Crystal record: MgNiZn10 (Imm2)

This crystal was derived from PdZn5 (P-62m) by replacing 50% of the Pd by Ni in an ordered pattern, then replacing Pd by Mg.

Method
The DFT code relaxed the cell in r2SCAN, with the DFT code's soft PAW datasets, plane waves to 500 eV, Gaussian smearing of 0.1 eV. A copy was also relaxed with the machine-learned potential PET-OMat-S.

Computing times, on virtual CPUs of a shared Intel Xeon server
Method | k-points | One run
r2SCAN | 7×7×7 | 3.3 min on 2 CPUs
HSE06 | 7×7×7 | 5.3 min on 12 CPUs
PET-OMat-S | n/a | under 1 s on 1 CPU
One run is the wall time to compute the 12-atom cell from scratch, at fixed geometry with those k-points, plus any analysis of its bands, orbitals and charges, which differs between methods.

The properties listed below are for a state with no moment on Ni. The density of states is a broadened average over interpolated bands, and can be 20% or more from the value at the Fermi level itself.

Structure
Orthorhombic, Imm2 (No. 44), with a = 8.239 Å, b = 8.543 Å, c = 4.760 Å
Zn 4c (0.160, 0, 0.489), 4c (0.324, 0, 0.013), 8e (0.332, 0.262, 0.331), 4d (0, 0.244, 0.337)
Ni 2a (0, 0, 0.992)
Mg 2b (0, 1/2, 0.007)

Stability
At 0 K, PET-OMat-S finds no imaginary vibration in a supercell of 24 atoms.

Properties
Method | Formation energy (eV/atom) | Volume per atom (Å³) | Bulk modulus (GPa) | Density of states within 0.4 eV of E_F (states/eV per atom)
r2SCAN | −0.060 | 13.96 | n/a | 0.20
PET-OMat-S | −0.062 | 14.62 | 79 | n/a

It has no band gap in r2SCAN, and the states at the Fermi level are mainly Zn p and Zn s. It has none in HSE06 either.